Relaxed structures: Cu2HgGeSe2Te2

Biaxial strain was applied to Cu2HgGeSe2Te2 in the (010) plane. Positive strain is tensile. Indices refer to the conventional cell of the ordered crystal (Fmm2). The atoms and the rest of the lattice relaxed, so that the only stress is the imposed one.

Cu2HgGeSe2Te2 (Fmm2), relaxed in HSE06 (our DFT code):
{"group": "Fmm2", "cell": {"a": 8.455, "b": 8.557, "c": 11.56}, "sites": [["Cu", "8b", 0.25, 0.25, 0.498], ["Ge", "4a", 0, 0, 0.2692], ["Hg", "4a", 0, 0, 0.762], ["Se", "8d", 0.2282, 0, 0.3945], ["Te", "8c", 0, 0.2324, 0.1252]]}

Cu2HgGeSe2Te2 (Fmm2), relaxed in LDA (CP2K):
{"group": "Fmm2", "cell": {"a": 8.345, "b": 8.369, "c": 11.404}, "sites": [["Cu", "8b", 0.25, 0.25, 0.497], ["Ge", "4a", 0, 0, 0.2679], ["Hg", "4a", 0, 0, 0.7678], ["Se", "8d", 0.231, 0, 0.3974], ["Te", "8c", 0, 0.2362, 0.121]]}

Cu2HgGeSe2Te2 (Fmm2), -1.6% biaxial strain in the (010) plane, relaxed in r2SCAN (our DFT code):
{"group": "Fmm2", "cell": {"a": 8.343, "b": 8.621, "c": 11.307}, "sites": [["Cu", "8b", 0.25, 0.25, 0.4961], ["Ge", "4a", 0, 0, 0.2685], ["Hg", "4a", 0, 0, 0.7625], ["Se", "8d", 0.2296, 0, 0.3987], ["Te", "8c", 0, 0.2336, 0.123]]}

Cu2HgGeSe2Te2 (Fmm2), -1.6% biaxial strain in the (010) plane, relaxed in PBEsol (our DFT code):
{"group": "Fmm2", "cell": {"a": 8.277, "b": 8.537, "c": 11.251}, "sites": [["Cu", "8b", 0.25, 0.25, 0.4956], ["Ge", "4a", 0, 0, 0.2675], ["Hg", "4a", 0, 0, 0.7647], ["Se", "8d", 0.2317, 0, 0.4], ["Te", "8c", 0, 0.2361, 0.1215]]}

Cu2HgGeSe2Te2 (Fmm2), -1.6% biaxial strain in the (010) plane, relaxed in HSE06 (our DFT code):
{"group": "Fmm2", "cell": {"a": 8.32, "b": 8.654, "c": 11.376}, "sites": [["Cu", "8b", 0.25, 0.25, 0.4958], ["Ge", "4a", 0, 0, 0.2684], ["Hg", "4a", 0, 0, 0.7615], ["Se", "8d", 0.2289, 0, 0.3965], ["Te", "8c", 0, 0.2327, 0.126]]}

Cu2HgGeSe2Te2 (Fmm2), -1.6% biaxial strain in the (010) plane, relaxed in LDA (CP2K):
{"group": "Fmm2", "cell": {"a": 8.212, "b": 8.481, "c": 11.221}, "sites": [["Cu", "8b", 0.25, 0.25, 0.4947], ["Ge", "4a", 0, 0, 0.2675], ["Hg", "4a", 0, 0, 0.7662], ["Se", "8d", 0.2311, 0, 0.3994], ["Te", "8c", 0, 0.2358, 0.1223]]}

Cu2HgGeSe2Te2 (Fmm2), -0.8% biaxial strain in the (010) plane, relaxed in r2SCAN (our DFT code):
{"group": "Fmm2", "cell": {"a": 8.41, "b": 8.567, "c": 11.399}, "sites": [["Cu", "8b", 0.25, 0.25, 0.4972], ["Ge", "4a", 0, 0, 0.2687], ["Hg", "4a", 0, 0, 0.7633], ["Se", "8d", 0.2293, 0, 0.3977], ["Te", "8c", 0, 0.2337, 0.1223]]}

Cu2HgGeSe2Te2 (Fmm2), -0.8% biaxial strain in the (010) plane, relaxed in PBEsol (our DFT code):
{"group": "Fmm2", "cell": {"a": 8.344, "b": 8.479, "c": 11.342}, "sites": [["Cu", "8b", 0.25, 0.25, 0.4969], ["Ge", "4a", 0, 0, 0.2678], ["Hg", "4a", 0, 0, 0.7655], ["Se", "8d", 0.2316, 0, 0.399], ["Te", "8c", 0, 0.2362, 0.1208]]}

Cu2HgGeSe2Te2 (Fmm2), -0.8% biaxial strain in the (010) plane, relaxed in HSE06 (our DFT code):
{"group": "Fmm2", "cell": {"a": 8.388, "b": 8.604, "c": 11.468}, "sites": [["Cu", "8b", 0.25, 0.25, 0.4969], ["Ge", "4a", 0, 0, 0.269], ["Hg", "4a", 0, 0, 0.7616], ["Se", "8d", 0.2287, 0, 0.3954], ["Te", "8c", 0, 0.2324, 0.1256]]}

Cu2HgGeSe2Te2 (Fmm2), -0.8% biaxial strain in the (010) plane, relaxed in LDA (CP2K):
{"group": "Fmm2", "cell": {"a": 8.279, "b": 8.424, "c": 11.313}, "sites": [["Cu", "8b", 0.25, 0.25, 0.4959], ["Ge", "4a", 0, 0, 0.2677], ["Hg", "4a", 0, 0, 0.767], ["Se", "8d", 0.2311, 0, 0.3984], ["Te", "8c", 0, 0.236, 0.1216]]}

Cu2HgGeSe2Te2 (Fmm2), +0.8% biaxial strain in the (010) plane, relaxed in r2SCAN (our DFT code):
{"group": "Fmm2", "cell": {"a": 8.465, "b": 8.546, "c": 11.583}, "sites": [["Cu", "8b", 0.25, 0.25, 0.0007], ["Ge", "4a", 0, 0, 0.7309], ["Hg", "4a", 0, 0, 0.2354], ["Se", "8c", 0, 0.2289, 0.6041], ["Te", "8d", 0.2338, 0, 0.8788]]}

Cu2HgGeSe2Te2 (Fmm2), +0.8% biaxial strain in the (010) plane, relaxed in PBEsol (our DFT code):
{"group": "Fmm2", "cell": {"a": 8.37, "b": 8.479, "c": 11.525}, "sites": [["Cu", "8b", 0.25, 0.25, 0.0009], ["Ge", "4a", 0, 0, 0.7316], ["Hg", "4a", 0, 0, 0.2332], ["Se", "8c", 0, 0.2316, 0.6029], ["Te", "8d", 0.2363, 0, 0.8805]]}

Cu2HgGeSe2Te2 (Fmm2), +0.8% biaxial strain in the (010) plane, relaxed in HSE06 (our DFT code):
{"group": "Fmm2", "cell": {"a": 8.512, "b": 8.523, "c": 11.653}, "sites": [["Cu", "8b", 0.25, 0.25, 0.001], ["Ge", "4a", 0, 0, 0.7304], ["Hg", "4a", 0, 0, 0.2379], ["Se", "8c", 0, 0.2279, 0.6065], ["Te", "8d", 0.2323, 0, 0.8751]]}

Cu2HgGeSe2Te2 (Fmm2), +0.8% biaxial strain in the (010) plane, relaxed in LDA (CP2K):
{"group": "Fmm2", "cell": {"a": 8.317, "b": 8.412, "c": 11.495}, "sites": [["Cu", "8b", 0.25, 0.25, 0.0019], ["Ge", "4a", 0, 0, 0.7319], ["Hg", "4a", 0, 0, 0.2315], ["Se", "8c", 0, 0.231, 0.6035], ["Te", "8d", 0.2364, 0, 0.8797]]}

Cu2HgGeSe2Te2 (Fmm2), +1.6% biaxial strain in the (010) plane, relaxed in r2SCAN (our DFT code):
{"group": "Fmm2", "cell": {"a": 8.417, "b": 8.614, "c": 11.675}, "sites": [["Cu", "8b", 0.25, 0.25, 0.4998], ["Ge", "4a", 0, 0, 0.7306], ["Hg", "4a", 0, 0, 0.2349], ["Se", "8c", 0, 0.2286, 0.605], ["Te", "8d", 0.2339, 0, 0.8792]]}

Cu2HgGeSe2Te2 (Fmm2), +1.6% biaxial strain in the (010) plane, relaxed in PBEsol (our DFT code):
{"group": "Fmm2", "cell": {"a": 8.318, "b": 8.546, "c": 11.616}, "sites": [["Cu", "8b", 0.25, 0.25, 0.0001], ["Ge", "4a", 0, 0, 0.2686], ["Hg", "4a", 0, 0, 0.7674], ["Se", "8c", 0, 0.2315, 0.3962], ["Te", "8d", 0.2363, 0, 0.1189]]}

Cu2HgGeSe2Te2 (Fmm2), +1.6% biaxial strain in the (010) plane, relaxed in HSE06 (our DFT code):
{"group": "Fmm2", "cell": {"a": 8.47, "b": 8.59, "c": 11.746}, "sites": [["Cu", "8b", 0.25, 0.25, 0], ["Ge", "4a", 0, 0, 0.73], ["Hg", "4a", 0, 0, 0.2379], ["Se", "8c", 0, 0.2275, 0.6074], ["Te", "8d", 0.2321, 0, 0.8754]]}

Cu2HgGeSe2Te2 (Fmm2), +1.6% biaxial strain in the (010) plane, relaxed in LDA (CP2K):
{"group": "Fmm2", "cell": {"a": 8.266, "b": 8.479, "c": 11.586}, "sites": [["Cu", "8b", 0.25, 0.25, 0.0009], ["Ge", "4a", 0, 0, 0.7318], ["Hg", "4a", 0, 0, 0.2308], ["Se", "8c", 0, 0.231, 0.6043], ["Te", "8d", 0.2365, 0, 0.8803]]}

Cu2HgGeSe2Te2 (Fmm2), +1.6% biaxial strain in the (010) plane, other dimensions held, relaxed in r2SCAN (our DFT code):
{"group": "Fmm2", "cell": {"a": 8.515, "b": 8.614, "c": 11.675}, "sites": [["Cu", "8b", 0.25, 0.25, 0.0003], ["Ge", "4a", 0, 0, 0.7304], ["Hg", "4a", 0, 0, 0.2366], ["Se", "8c", 0, 0.2286, 0.6044], ["Te", "8d", 0.2333, 0, 0.8786]]}

Cu2HgGeSe2Te2 (Fmm2), +1.6% biaxial strain in the (010) plane, other dimensions held, relaxed in PBEsol (our DFT code):
{"group": "Fmm2", "cell": {"a": 8.424, "b": 8.546, "c": 11.616}, "sites": [["Cu", "8b", 0.25, 0.25, 0.4994], ["Ge", "4a", 0, 0, 0.2687], ["Hg", "4a", 0, 0, 0.7661], ["Se", "8c", 0, 0.2314, 0.3969], ["Te", "8d", 0.2359, 0, 0.1196]]}

Cu2HgGeSe2Te2 (Fmm2), +1.6% biaxial strain in the (010) plane, other dimensions held, relaxed in HSE06 (our DFT code):
{"group": "Fmm2", "cell": {"a": 8.556, "b": 8.59, "c": 11.746}, "sites": [["Cu", "8b", 0.25, 0.25, 0.0006], ["Ge", "4a", 0, 0, 0.7297], ["Hg", "4a", 0, 0, 0.2394], ["Se", "8c", 0, 0.2276, 0.6069], ["Te", "8d", 0.2314, 0, 0.8747]]}

Cu2HgGeSe2Te2 (Fmm2), +1.6% biaxial strain in the (010) plane, other dimensions held, relaxed in LDA (CP2K):
{"group": "Fmm2", "cell": {"a": 8.37, "b": 8.479, "c": 11.586}, "sites": [["Cu", "8b", 0.25, 0.25, 0.0016], ["Ge", "4a", 0, 0, 0.7317], ["Hg", "4a", 0, 0, 0.2321], ["Se", "8c", 0, 0.2311, 0.6036], ["Te", "8d", 0.2361, 0, 0.8797]]}
